Relaxed structures: LaYO3

The crystal structure of LaYO3 was changed from Cm to Pna21 or Pnma. The composition was held, and the atoms and the lattice relaxed within each structure's symmetry.

LaYO3 (Cm), relaxed in r2SCAN (VASP):
{"group": "Cm", "cell": {"a": 14.41, "b": 3.623, "c": 8.888, "beta": 100.21}, "sites": [["La", "2a", 0.034, 0.5, 0.8482], ["La", "2a", 0.1281, 0, 0.5179], ["La", "2a", 0.3037, 0.5, 0.8262], ["O", "2a", 0.0396, 0, 0.0567], ["O", "2a", 0.1459, 0.5, 0.685], ["O", "2a", 0.1609, 0.5, 0.3275], ["O", "2a", 0.1983, 0.5, 0.0071], ["O", "2a", 0.2984, 0, 0.61], ["O", "2a", 0.3372, 0, 0.3037], ["O", "2a", 0.3785, 0, 0.9655], ["O", "2a", 0.4693, 0.5, 0.6863], ["O", "2a", 0.4828, 0.5, 0.3492], ["Y", "2a", 0.1954, 0, 0.155], ["Y", "2a", 0.3567, 0.5, 0.4649], ["Y", "2a", 0.4711, 0, 0.1967]]}

LaYO3 (Cm), relaxed in PBE (VASP):
{"group": "Cm", "cell": {"a": 14.536, "b": 3.635, "c": 8.918, "beta": 100.46}, "sites": [["La", "2a", 0.0339, 0.5, 0.8477], ["La", "2a", 0.1296, 0, 0.5168], ["La", "2a", 0.3032, 0.5, 0.8261], ["O", "2a", 0.0403, 0, 0.0568], ["O", "2a", 0.1451, 0.5, 0.6843], ["O", "2a", 0.1614, 0.5, 0.3283], ["O", "2a", 0.1988, 0.5, 0.0074], ["O", "2a", 0.2976, 0, 0.61], ["O", "2a", 0.3375, 0, 0.3037], ["O", "2a", 0.379, 0, 0.9645], ["O", "2a", 0.4674, 0.5, 0.6887], ["O", "2a", 0.4831, 0.5, 0.3496], ["Y", "2a", 0.1952, 0, 0.1545], ["Y", "2a", 0.3576, 0.5, 0.465], ["Y", "2a", 0.4704, 0, 0.1967]]}
